Relaxed structures: Pt2AgCu3

In Pt2AgCu3, every Pt atom was replaced by Co or Rh. Each began in the structure of Pt2AgCu3, and the atoms and the lattice relaxed within its symmetry.

Pt2AgCu3 (Pm), relaxed in RPBE (SIESTA):
{"group": "Pm", "cell": {"a": 4.767, "b": 2.766, "c": 6.701, "beta": 90.82}, "sites": [["Ag", "1b", 0.1657, 0.5, 0.3476], ["Cu", "1a", 0.3426, 0, 0.6718], ["Cu", "1a", 0.6658, 0, 0.3378], ["Cu", "1b", 0.8206, 0.5, 0.6598], ["Pt", "1a", 0.0002, 0, 0.9855], ["Pt", "1b", 0.5051, 0.5, 0.9975]]}

Co2AgCu3 (Pm), spin-polarized, relaxed in RPBE (SIESTA):
{"group": "Pm", "cell": {"a": 4.511, "b": 2.662, "c": 6.586, "beta": 91.56}, "sites": [["Ag", "1b", 0.1706, 0.5, 0.3351], ["Co", "1a", 0.9915, 0, 0.9867], ["Co", "1b", 0.5102, 0.5, 0.9973], ["Cu", "1a", 0.3343, 0, 0.6842], ["Cu", "1a", 0.6698, 0, 0.3287], ["Cu", "1b", 0.8236, 0.5, 0.6679]]}

Rh2AgCu3 (Pm), relaxed in RPBE (SIESTA):
{"group": "Pm", "cell": {"a": 4.686, "b": 2.73, "c": 6.674, "beta": 90.89}, "sites": [["Ag", "1b", 0.1657, 0.5, 0.3431], ["Cu", "1a", 0.3408, 0, 0.6753], ["Cu", "1a", 0.666, 0, 0.3357], ["Cu", "1b", 0.8223, 0.5, 0.6626], ["Rh", "1a", 0.9981, 0, 0.9843], ["Rh", "1b", 0.5072, 0.5, 0.999]]}

Co2AgCu3 (Pm), held on the lattice of Pt2AgCu3, spin-polarized, relaxed in PBEsol (GPAW):
{"group": "Pm", "cell": {"a": 4.667, "b": 2.704, "c": 6.481, "beta": 90.62}, "sites": [["Ag", "1b", 0.1712, 0.5, 0.3319], ["Co", "1a", 0.9757, 0, 0.9857], ["Co", "1b", 0.524, 0.5, 0.9979], ["Cu", "1a", 0.3353, 0, 0.6883], ["Cu", "1a", 0.67, 0, 0.3285], ["Cu", "1b", 0.8238, 0.5, 0.6676]]}

Co2AgCu3 (Pm), held on the lattice of Pt2AgCu3, spin-polarized, relaxed in RPBE (SIESTA):
{"group": "Pm", "cell": {"a": 4.767, "b": 2.766, "c": 6.701, "beta": 90.83}, "sites": [["Ag", "1b", 0.1719, 0.5, 0.3336], ["Co", "1a", 0.9798, 0, 0.9851], ["Co", "1b", 0.5196, 0.5, 0.9977], ["Cu", "1a", 0.3352, 0, 0.6881], ["Cu", "1a", 0.6708, 0, 0.3283], ["Cu", "1b", 0.8227, 0.5, 0.6672]]}
